Relaxed structures: Al3PSb2

The amount of Si in Al3PSb2 was varied, by putting it in place of one Al atom (next to 2 P and 2 Sb) in cells of 30 and 12 atoms. In each cell the atoms and the lattice relaxed.

Si substituting for Al (next to 2 P and 2 Sb) in Al3PSb2 (Imm2), 6.67% Si, spin-polarized, relaxed in PBEsol (VASP):
30
Lattice="-6.3764 -6.2632 -2.92 6.3764 -6.2632 2.92 -8.4982 0 5.8321" pbc="T T T"
Al -4.258 -8.174 0.131
Al -0.02 -8.155 0.076
Al -4.258 -4.352 0.131
Al -0.02 -4.371 0.076
Sb -4.229 -10.481 1.466
Sb 0.013 -10.452 1.452
P -12.793 -6.263 1.487
P -8.496 -6.263 1.55
P -4.253 -6.263 1.55
P 0.035 -6.263 1.49
Sb 0.013 -2.075 1.452
Sb -4.229 -2.045 1.466
Al -10.673 -6.263 2.671
Si -6.372 -6.263 2.666
Al -2.083 -6.263 2.678
Al 2.146 -6.263 2.694
Al -6.376 -10.62 2.993
Al -2.105 -10.627 3.037
Al -6.376 -1.907 2.993
Al -2.105 -1.9 3.037
Sb -6.372 -8.283 4.34
Sb -6.372 -4.244 4.34
Sb -10.659 -8.318 4.356
Sb -2.122 -8.323 4.358
Sb -10.659 -4.209 4.356
Sb -2.122 -4.203 4.358
Al -4.239 -8.158 5.928
Al -4.239 -4.369 5.928
P -4.24 -6.263 7.335
Al -2.134 -6.263 8.547

Si substituting for Al (next to 2 P and 2 Sb) in Al3PSb2 (Imm2), 16.7% Si, relaxed in PBEsol (VASP):
12
Lattice="-4.3541 0 5.6787 4.3586 0 5.6818 2.1793 6.2002 2.8409" pbc="T T T"
Al 2.165 1.85 2.967
Sb 2.208 4.169 4.262
P -2.16 0 4.357
P 2.164 0 4.422
Si -0.008 0 5.374
Al 0.015 4.329 5.737
Al 4.344 4.351 5.808
Sb -0.025 1.978 7.081
Sb 4.387 2.031 7.103
Al 2.194 1.871 8.578
Sb 2.154 4.222 9.922
Al 0.017 0 11.079

Si substituting for Al (next to 2 P and 2 Sb) in Al3PSb2 (Imm2), 16.7% Si, relaxed in r2SCAN (VASP):
12
Lattice="-4.3432 0 5.7315 4.3491 0 5.7357 2.1745 6.222 2.8678" pbc="T T T"
Al 2.167 1.867 2.998
Sb 2.203 4.183 4.312
P -2.177 0 4.376
P 2.181 0 4.437
Si -0.005 0 5.429
Al 0.008 4.34 5.792
Al 4.342 4.355 5.866
Sb -0.024 1.99 7.141
Sb 4.378 2.039 7.18
Al 2.182 1.882 8.66
Sb 2.151 4.232 10.009
Al 0.02 0 11.211
